Relaxed structures: TaMoS3Se

One point defect at a time was put into TaMoS3Se: Se-on-S antisite (site 2 of 3); Se vacancy. The perfect cell has 24 atoms. Its lattice was held, and the atoms relaxed.

TaMoS3Se (R3m), relaxed in r2SCAN+D3(BJ):
{"group": "R3m", "cell": {"a": 3.282, "c": 36.858}, "sites": [["Mo", "3a", 0, 0, 0.4974], ["S", "3a", 0, 0, 0.1235], ["S", "3a", 0, 0, 0.625], ["S", "3a", 0, 0, 0.7098], ["Se", "3a", 0, 0, 0.2095], ["Ta", "3a", 0, 0, 0.0008]]}

TaMoS3Se (R3m), relaxed in rVV10:
{"group": "R3m", "cell": {"a": 3.33, "c": 37.069}, "sites": [["Mo", "3a", 0, 0, 0.4972], ["S", "3a", 0, 0, 0.123], ["S", "3a", 0, 0, 0.6247], ["S", "3a", 0, 0, 0.7102], ["Se", "3a", 0, 0, 0.21], ["Ta", "3a", 0, 0, 0.0008]]}

A neutral Se-on-S antisite (site 2 of 3) in TaMoS3Se (R3m), 24-atom cell, relaxed in r2SCAN+D3(BJ):
{"group": "R3m", "cell": {"a": 6.564, "c": 36.858}, "sites": [["Mo", "3a", 0, 0, 0.0029], ["Mo", "9b", 0.0001, 0.5, 0.003], ["S", "3a", 0, 0, 0.3768], ["S", "3a", 0, 0, 0.7916], ["S", "9b", 0.0001, 0.5001, 0.3768], ["S", "9b", 0.168, 0.336, 0.2079], ["S", "9b", 0.1683, 0.3366, 0.1223], ["Se", "3a", 0, 0, 0.2908], ["Se", "3a", 0, 0, 0.8774], ["Se", "9b", 0.0005, 0.5003, 0.2909], ["Ta", "3a", 0, 0, 0.4984], ["Ta", "9b", 0.1735, 0.3469, 0.8318]]}

A neutral Se-on-S antisite (site 2 of 3) in TaMoS3Se (R3m), 24-atom cell, relaxed in rVV10:
{"group": "R3m", "cell": {"a": 6.659, "c": 37.069}, "sites": [["Mo", "3a", 0, 0, 0.503], ["Mo", "9b", 0.0001, 0.5001, 0.5031], ["S", "3a", 0, 0, 0.291], ["S", "3a", 0, 0, 0.8772], ["S", "9b", 0.0001, 0.5001, 0.8772], ["S", "9b", 0.1676, 0.3352, 0.7082], ["S", "9b", 0.1681, 0.3362, 0.6221], ["Se", "3a", 0, 0, 0.3782], ["Se", "3a", 0, 0, 0.7901], ["Se", "9b", 0.0007, 0.5003, 0.7903], ["Ta", "3a", 0, 0, 0.9985], ["Ta", "9b", 0.1724, 0.3447, 0.3318]]}

A neutral Se vacancy in TaMoS3Se (R3m), 24-atom cell, relaxed in r2SCAN+D3(BJ):
{"group": "R3m", "cell": {"a": 6.564, "c": 36.858}, "sites": [["Mo", "3a", 0, 0, 0.5026], ["Mo", "9b", 0.0053, 0.5027, 0.5024], ["S", "3a", 0, 0, 0.2916], ["S", "3a", 0, 0, 0.374], ["S", "3a", 0, 0, 0.8758], ["S", "9b", 0.0069, 0.5035, 0.8763], ["S", "9b", 0.1676, 0.3351, 0.709], ["S", "9b", 0.1682, 0.3364, 0.6234], ["Se", "9b", 0.1678, 0.3355, 0.1237], ["Ta", "3a", 0, 0, 0.9996], ["Ta", "9b", 0.172, 0.344, 0.3328]]}

A neutral Se vacancy in TaMoS3Se (R3m), 24-atom cell, relaxed in rVV10:
{"group": "R3m", "cell": {"a": 6.659, "c": 37.069}, "sites": [["Mo", "3a", 0, 0, 0.5028], ["Mo", "9b", 0.0054, 0.5027, 0.5025], ["S", "3a", 0, 0, 0.2908], ["S", "3a", 0, 0, 0.3746], ["S", "3a", 0, 0, 0.8763], ["S", "9b", 0.0067, 0.5033, 0.8767], ["S", "9b", 0.1671, 0.3342, 0.7092], ["S", "9b", 0.1677, 0.3355, 0.6231], ["Se", "9b", 0.1676, 0.3353, 0.1231], ["Ta", "3a", 0, 0, 0.9995], ["Ta", "9b", 0.1702, 0.3404, 0.3327]]}
